HfTi2Fe6Sn3 (Immm)

This crystal was modelled from TiRu2Sn (Fm-3m) by replacing Ru by Fe, then replacing 33.3% of the Ti by Hf in an ordered pattern.

r2SCAN: meta-GGA DFT (our DFT code), gave the structure
HSE06: hybrid DFT (our DFT code), relaxed for itself
PBEsol: plane-wave DFT (our DFT code), relaxed for itself
PET-OMat-S: machine-learned potential, relaxed for itself

Computing times, on virtual CPUs of a shared AMD EPYC server
Method | k-points | One run
r2SCAN (our DFT code) | 7×7×7 | 2.2 min on 1 CPU
r2SCAN (VASP) | 7×7×7 | not given
PBEsol (our DFT code) | 7×7×7 | 81 s on 1 CPU
MVS (VASP) | 7×7×7 | not given
SCAN (VASP) | 7×7×7 | not given
HISS (our DFT code) | 4×4×4 | 1.9 min on 2 CPUs
HSE06 (our DFT code) | 4×4×4 | 2 min on 2 CPUs
PET-OMat-S | n/a | under 1 s on 1 CPU
One run is the wall time to compute the 12-atom cell from scratch, at fixed geometry with those k-points, plus any analysis of its bands, orbitals and charges, which differs between methods. Semilocal runs correct the energies, forces and stresses of HISS (our DFT code) and HSE06 (our DFT code) for a coarse k-mesh, and a single run's time leaves them out.

The properties listed below are for a state with no moment on Fe. The HSE06 k-mesh is coarse, which can put its gap about 0.05 eV off. The density of states is a broadened average over interpolated bands, and can be 20% or more from the value at the Fermi level itself.

The crystal is orthorhombic, Immm (No. 71), with a = 4.277 Å, b = 6.052 Å, c = 12.831 Å. Its sites are Hf 2a (0, 0, 0); Ti 4i (0, 0, 0.3329); Fe 8l (0, 0.253, 0.1688), 4h (0, 0.243, 1/2); Sn 4j (1/2, 0, 0.1673), 2d (0, 1/2, 0).

Property | Method and value
Band gap (eV) | r2SCAN gives 0.37, HSE06 gives 1.59, PBEsol gives 0.00
Formation energy (eV/atom) | r2SCAN gives −0.053, HSE06 gives 0.165, PBEsol gives −0.334, PET-OMat-S gives −0.265
Volume per atom (Å³) | r2SCAN gives 13.84, HSE06 gives 13.70, PBEsol gives 13.63, PET-OMat-S gives 14.17
Bulk modulus (GPa) | PBEsol gives 203, PET-OMat-S gives 176
Density of states within 0.4 eV of E_F (states/eV per atom) | PBEsol gives 0.52
Shear modulus (GPa) | PBEsol gives 117, PET-OMat-S gives 103

In r2SCAN the gap is nearly direct in this ordered cell; the conduction edge is mainly Fe d. The hybrid HISS in our DFT code disagrees on the band gap, giving 2.21 eV.

At 0 K, r2SCAN finds no imaginary vibration at the zone centre. Its r2SCAN energy of mixing from TiFe2Sn and HfFe2Sn in the Fm-3m structure is +8 meV/atom.